Relaxed structures: Ni9Al3C

Biaxial strain was applied to Ni9Al3C in the (001) plane. Positive strain is tensile. Indices refer to the conventional cell of the ordered crystal (P4/mmm). The atoms and the rest of the lattice relaxed, so that the only stress is the imposed one.

Ni9Al3C (P4/mmm), -2.4% biaxial strain in the (001) plane, relaxed in PBE (VASP):
{"group": "P4/mmm", "cell": {"a": 3.619, "c": 10.857}, "sites": [["Al", "1b", 0, 0, 0.5], ["Al", "2g", 0, 0, 0.185], ["C", "1c", 0.5, 0.5, 0], ["Ni", "1d", 0.5, 0.5, 0.5], ["Ni", "2f", 0, 0.5, 0], ["Ni", "2h", 0.5, 0.5, 0.1739], ["Ni", "4i", 0, 0.5, 0.3387]]}

Ni9Al3C (P4/mmm), -1.2% biaxial strain in the (001) plane, relaxed in PBE (VASP):
{"group": "P4/mmm", "cell": {"a": 3.664, "c": 10.691}, "sites": [["Al", "1b", 0, 0, 0.5], ["Al", "2g", 0, 0, 0.1851], ["C", "1c", 0.5, 0.5, 0], ["Ni", "1d", 0.5, 0.5, 0.5], ["Ni", "2f", 0, 0.5, 0], ["Ni", "2h", 0.5, 0.5, 0.1751], ["Ni", "4i", 0, 0.5, 0.3393]]}

Ni9Al3C (P4/mmm), +1.2% biaxial strain in the (001) plane, relaxed in PBE (VASP):
{"group": "P4/mmm", "cell": {"a": 3.753, "c": 10.378}, "sites": [["Al", "1b", 0, 0, 0.5], ["Al", "2g", 0, 0, 0.1853], ["C", "1c", 0.5, 0.5, 0], ["Ni", "1d", 0.5, 0.5, 0.5], ["Ni", "2f", 0, 0.5, 0], ["Ni", "2h", 0.5, 0.5, 0.1777], ["Ni", "4i", 0, 0.5, 0.3405]]}

Ni9Al3C (P4/mmm), +2.4% biaxial strain in the (001) plane, relaxed in PBE (VASP):
{"group": "P4/mmm", "cell": {"a": 3.797, "c": 10.22}, "sites": [["Al", "1b", 0, 0, 0.5], ["Al", "2g", 0, 0, 0.1853], ["C", "1c", 0.5, 0.5, 0], ["Ni", "1d", 0.5, 0.5, 0.5], ["Ni", "2f", 0, 0.5, 0], ["Ni", "2h", 0.5, 0.5, 0.1792], ["Ni", "4i", 0, 0.5, 0.3411]]}

Ni9Al3C (P4/mmm), +2.4% biaxial strain in the (001) plane, other dimensions held, relaxed in PBE (VASP):
{"group": "P4/mmm", "cell": {"a": 3.797, "c": 10.533}, "sites": [["Al", "1b", 0, 0, 0.5], ["Al", "2g", 0, 0, 0.1864], ["C", "1c", 0.5, 0.5, 0], ["Ni", "1d", 0.5, 0.5, 0.5], ["Ni", "2f", 0, 0.5, 0], ["Ni", "2h", 0.5, 0.5, 0.1763], ["Ni", "4i", 0, 0.5, 0.3403]]}
